Relaxed structures: Sn2Zn2SeTe3

In Sn2Zn2SeTe3, every Sn atom was replaced by Ge or Pb. Each began in the structure of Sn2Zn2SeTe3, and the atoms and the lattice relaxed within its symmetry.

Sn2Zn2SeTe3 (P3m1), unstable to distortion according to a learned potential, relaxed in r2SCAN+rVV10 (VASP):
{"group": "P3m1", "cell": {"a": 4.154, "c": 18.787}, "sites": [["Se", "1a", 0, 0, 0.3593], ["Sn", "1a", 0, 0, 0.6298], ["Sn", "1a", 0, 0, 0.8538], ["Te", "1a", 0, 0, 0.1278], ["Te", "1c", "2/3", "1/3", 0.5404], ["Te", "1c", "2/3", "1/3", 0.9425], ["Zn", "1c", "2/3", "1/3", 0.1651], ["Zn", "1c", "2/3", "1/3", 0.3812]]}

Sn2Zn2SeTe3 (P3m1), unstable to distortion according to a learned potential, relaxed in rev-vdW-DF2 (VASP):
{"group": "P3m1", "cell": {"a": 4.183, "c": 18.652}, "sites": [["Se", "1a", 0, 0, 0.3576], ["Sn", "1a", 0, 0, 0.6333], ["Sn", "1a", 0, 0, 0.8529], ["Te", "1a", 0, 0, 0.1238], ["Te", "1c", "2/3", "1/3", 0.5423], ["Te", "1c", "2/3", "1/3", 0.9431], ["Zn", "1c", "2/3", "1/3", 0.1643], ["Zn", "1c", "2/3", "1/3", 0.3827]]}

Ge2Zn2SeTe3 (P3m1), unstable to distortion according to a learned potential, relaxed in rev-vdW-DF2 (VASP):
{"group": "P3m1", "cell": {"a": 4.107, "c": 17.648}, "sites": [["Ge", "1a", 0, 0, 0.6436], ["Ge", "1a", 0, 0, 0.8397], ["Se", "1a", 0, 0, 0.3602], ["Te", "1a", 0, 0, 0.1161], ["Te", "1c", "2/3", "1/3", 0.559], ["Te", "1c", "2/3", "1/3", 0.9243], ["Zn", "1c", "2/3", "1/3", 0.1651], ["Zn", "1c", "2/3", "1/3", 0.392]]}

Pb2Zn2SeTe3 (P3m1), unstable to distortion according to a learned potential, relaxed in rev-vdW-DF2 (VASP) (doubtful: two programs disagree under rev-vdW-DF2):
{"group": "P3m1", "cell": {"a": 4.232, "c": 18.566}, "sites": [["Pb", "1a", 0, 0, 0.6367], ["Pb", "1a", 0, 0, 0.8498], ["Se", "1a", 0, 0, 0.3598], ["Te", "1a", 0, 0, 0.1233], ["Te", "1c", "2/3", "1/3", 0.5431], ["Te", "1c", "2/3", "1/3", 0.943], ["Zn", "1c", "2/3", "1/3", 0.1612], ["Zn", "1c", "2/3", "1/3", 0.383]]}

Ge2Zn2SeTe3 (P3m1), held on the lattice of Sn2Zn2SeTe3, relaxed in r2SCAN+rVV10 (VASP):
{"group": "P3m1", "cell": {"a": 4.155, "c": 18.771}, "sites": [["Ge", "1a", 0, 0, 0.6395], ["Ge", "1a", 0, 0, 0.839], ["Se", "1a", 0, 0, 0.3761], ["Te", "1a", 0, 0, 0.1161], ["Te", "1c", "2/3", "1/3", 0.5615], ["Te", "1c", "2/3", "1/3", 0.917], ["Zn", "1c", "2/3", "1/3", 0.1528], ["Zn", "1c", "2/3", "1/3", 0.3979]]}

Ge2Zn2SeTe3 (P3m1), held on the lattice of Sn2Zn2SeTe3, relaxed in rev-vdW-DF2 (VASP):
{"group": "P3m1", "cell": {"a": 4.183, "c": 18.647}, "sites": [["Ge", "1a", 0, 0, 0.6435], ["Ge", "1a", 0, 0, 0.8367], ["Se", "1a", 0, 0, 0.3752], ["Te", "1a", 0, 0, 0.112], ["Te", "1c", "2/3", "1/3", 0.5643], ["Te", "1c", "2/3", "1/3", 0.916], ["Zn", "1c", "2/3", "1/3", 0.1521], ["Zn", "1c", "2/3", "1/3", 0.4003]]}
